Relaxed structures: ScAg

In ScAg, every Sc atom was replaced by Mg or La. Each began in the structure of ScAg, and the atoms and the lattice relaxed within its symmetry.

ScAg (Pm-3m), relaxed in PBEsol (Quantum ESPRESSO):
{"group": "Pm-3m", "cell": {"a": 3.381}, "sites": [["Ag", "1a", 0, 0, 0], ["Sc", "1b", 0.5, 0.5, 0.5]]}

MgAg (Pm-3m), relaxed in PBEsol (Quantum ESPRESSO):
{"group": "Pm-3m", "cell": {"a": 3.282}, "sites": [["Ag", "1a", 0, 0, 0], ["Mg", "1b", 0.5, 0.5, 0.5]]}

LaAg (Pm-3m), relaxed in PBEsol (Quantum ESPRESSO):
{"group": "Pm-3m", "cell": {"a": 3.754}, "sites": [["Ag", "1a", 0, 0, 0], ["La", "1b", 0.5, 0.5, 0.5]]}

LaAg (Pm-3m), held on the lattice of ScAg, relaxed in PBEsol (Quantum ESPRESSO):
{"group": "Pm-3m", "cell": {"a": 3.381}, "sites": [["Ag", "1a", 0, 0, 0], ["La", "1b", 0.5, 0.5, 0.5]]}

LaAg (Pm-3m), held on the lattice of ScAg, relaxed in r2SCAN (GPAW):
{"group": "Pm-3m", "cell": {"a": 3.417}, "sites": [["Ag", "1a", 0, 0, 0], ["La", "1b", 0.5, 0.5, 0.5]]}
